Relaxed structures: Ca2AgCu2

Films of Ca2AgCu2 were cut with (010) or (100) faces. Each has the bulk's composition, and bare surfaces. Indices refer to the conventional cell of the ordered crystal (C2/c). The in-plane lattice was held at the bulk's, and all atoms relaxed.

Ca2AgCu2 (C2/c), relaxed in PBEsol:
{"group": "C2/c", "cell": {"a": 9.729, "b": 5.567, "c": 7.823, "beta": 104.0}, "sites": [["Ag", "4e", 0, 0.3536, 0.75], ["Ca", "8f", 0.1475, 0.1437, 0.1467], ["Cu", "8f", 0.1411, 0.3572, 0.5024]]}

Ca2AgCu2 (C2/c), relaxed in r2SCAN+rVV10:
{"group": "C2/c", "cell": {"a": 9.798, "b": 5.6, "c": 7.841, "beta": 104.07}, "sites": [["Ag", "4e", 0, 0.3552, 0.75], ["Ca", "8f", 0.1471, 0.1441, 0.1461], ["Cu", "8f", 0.142, 0.3563, 0.5027]]}

The (010) surface of Ca2AgCu2 (C2/c), 11.1 Å film, relaxed in r2SCAN:
40
Lattice="7.8709 -0.0046 0 -2.3846 9.5725 0 0 0 22.5353" pbc="T T F"
Ca 4.706 1.386 6.455
Ca 4.716 8.179 6.455
Cu 6.872 3.344 6.682
Ag 4.711 4.783 6.722
Cu 2.549 6.222 6.682
Cu 7.536 1.253 7.635
Ca 1.883 3.34 7.599
Ca -0.332 6.23 7.599
Cu 1.886 8.313 7.635
Ag 1.968 -0.001 7.686
Cu 3.627 1.382 9.208
Cu 5.795 8.183 9.208
Ag 5.903 -0.003 9.297
Ca 5.896 3.364 9.302
Ca 3.525 6.202 9.302
Cu 3.046 3.408 10.418
Cu -1.495 6.162 10.418
Ca 0.798 1.395 10.466
Ag 0.775 4.785 10.465
Ca 0.752 8.176 10.466
Ca 4.734 1.392 12.07
Cu 6.981 3.406 12.117
Ag 4.711 4.783 12.071
Cu 2.441 6.159 12.117
Ca 4.688 8.173 12.07
Ag 1.968 -0.001 13.238
Ca 1.961 3.366 13.233
Ca -0.41 6.204 13.233
Cu -0.309 1.385 13.327
Cu 1.86 8.186 13.327
Ag 5.903 -0.003 14.849
Cu 3.6 1.255 14.901
Ca 5.818 3.338 14.937
Ca 3.604 6.228 14.937
Cu -2.05 8.315 14.901
Ag 0.775 4.785 15.813
Cu 2.937 3.346 15.854
Cu -1.386 6.224 15.854
Ca 0.77 1.388 16.08
Ca 0.78 8.182 16.08

The (010) surface of Ca2AgCu2 (C2/c), 11.1 Å film, relaxed in PBEsol:
40
Lattice="7.8239 0.0043 0 -2.3596 9.4376 0 0 0 22.5353" pbc="T T F"
Ca 4.694 1.387 6.515
Ca 4.682 8.057 6.515
Cu 6.848 3.315 6.726
Cu 2.528 6.129 6.726
Ag 4.688 4.722 6.781
Ca 1.878 3.291 7.648
Ca -0.326 6.149 7.648
Ag 1.956 0.001 7.711
Cu 7.493 1.23 7.692
Cu 1.884 8.214 7.692
Cu 3.611 1.354 9.226
Cu 5.766 8.09 9.226
Ag 5.868 0.003 9.344
Ca 5.865 3.32 9.325
Ca 3.511 6.124 9.325
Cu 3.039 3.383 10.436
Ag 0.776 4.72 10.445
Cu -1.487 6.057 10.436
Ca 0.802 1.384 10.476
Ca 0.75 8.056 10.476
Ca 4.714 1.386 12.059
Cu 6.951 3.385 12.1
Ag 4.688 4.722 12.091
Cu 2.425 6.059 12.1
Ca 4.662 8.058 12.059
Ag 1.956 0.001 13.191
Ca 1.954 3.318 13.21
Ca -0.401 6.122 13.21
Cu -0.301 1.352 13.31
Cu 1.854 8.088 13.31
Ag 5.868 0.003 14.825
Cu 3.581 1.228 14.843
Cu -2.028 8.212 14.843
Ca 5.79 3.293 14.887
Ca 3.586 6.151 14.887
Cu 2.936 3.313 15.81
Ag 0.776 4.72 15.754
Cu -1.384 6.127 15.81
Ca 0.782 1.385 16.02
Ca 0.77 8.055 16.02

The (100) surface of Ca2AgCu2 (C2/c), 14.2 Å film, relaxed in r2SCAN:
30
Lattice="5.6323 0 0 0 7.8709 0 0 0 25.2526" pbc="T T F"
Ca 1.963 1.902 6.406
Ca 3.669 5.837 6.406
Cu 4.837 3.026 6.842
Cu 0.795 6.961 6.842
Ag 4.72 0.723 7.886
Ag 0.912 4.659 7.886
Cu 0.787 2.372 9.178
Cu 4.846 6.308 9.178
Ca 3.578 3.533 9.292
Ca 2.054 7.469 9.292
Ca 4.835 0.74 11.213
Ca 0.797 4.675 11.213
Cu 1.989 1.866 11.274
Cu 3.643 5.802 11.274
Ag 3.614 3.524 12.626
Ag 2.019 7.46 12.626
Cu 3.643 1.247 13.979
Ca 0.797 2.373 14.04
Cu 1.989 5.182 13.979
Ca 4.835 6.309 14.04
Ca 3.578 3.515 15.96
Ca 2.054 7.45 15.96
Cu 4.846 0.74 16.074
Cu 0.787 4.676 16.074
Ag 0.912 2.39 17.367
Ag 4.72 6.325 17.367
Cu 0.795 0.087 18.41
Cu 4.837 4.022 18.41
Ca 3.669 1.211 18.847
Ca 1.963 5.147 18.847

The (100) surface of Ca2AgCu2 (C2/c), 14.2 Å film, relaxed in PBEsol:
30
Lattice="5.5671 0 0 0 7.8239 0 0 0 25.2526" pbc="T T F"
Ca 1.942 1.895 6.494
Ca 3.625 5.807 6.494
Cu 4.788 3.023 6.909
Cu 0.779 6.935 6.909
Ag 4.639 0.729 7.939
Ag 0.929 4.64 7.939
Cu 0.773 2.36 9.209
Cu 4.794 6.272 9.209
Ca 3.543 3.515 9.344
Ca 2.024 7.427 9.344
Ca 4.778 0.732 11.23
Ca 0.789 4.643 11.23
Cu 1.974 1.858 11.304
Cu 3.593 5.77 11.304
Ag 3.596 3.503 12.626
Ag 1.971 7.415 12.626
Cu 3.593 1.236 13.949
Cu 1.974 5.148 13.949
Ca 0.789 2.363 14.023
Ca 4.778 6.275 14.023
Ca 3.543 3.491 15.908
Ca 2.024 7.403 15.908
Cu 4.794 0.734 16.043
Cu 0.773 4.646 16.043
Ag 0.929 2.366 17.314
Ag 4.639 6.278 17.314
Cu 0.779 0.071 18.344
Cu 4.788 3.983 18.344
Ca 3.625 1.199 18.759
Ca 1.942 5.111 18.759

The (100) surface of Ca2AgCu2 (C2/c), 14.2 Å film, relaxed in r2SCAN+rVV10:
30
Lattice="5.5997 0 0 0 7.8408 0 0 0 25.2526" pbc="T T F"
Ca 1.956 1.894 6.423
Ca 3.643 5.815 6.423
Cu 4.821 3.018 6.88
Cu 0.779 6.938 6.88
Ag 4.679 0.724 7.92
Ag 0.92 4.644 7.92
Cu 0.782 2.362 9.195
Cu 4.818 6.282 9.195
Ca 3.558 3.521 9.315
Ca 2.041 7.441 9.315
Ca 4.808 0.736 11.222
Ca 0.792 4.656 11.222
Cu 1.983 1.86 11.288
Cu 3.617 5.781 11.288
Ag 3.604 3.511 12.626
Ag 1.995 7.431 12.626
Cu 3.617 1.241 13.964
Ca 0.792 2.365 14.031
Cu 1.983 5.161 13.964
Ca 4.808 6.286 14.031
Ca 3.558 3.501 15.937
Ca 2.041 7.421 15.937
Cu 4.818 0.739 16.057
Cu 0.782 4.66 16.057
Ag 0.92 2.377 17.333
Ag 4.679 6.297 17.333
Cu 0.779 0.083 18.372
Cu 4.821 4.004 18.372
Ca 3.643 1.207 18.829
Ca 1.956 5.127 18.829
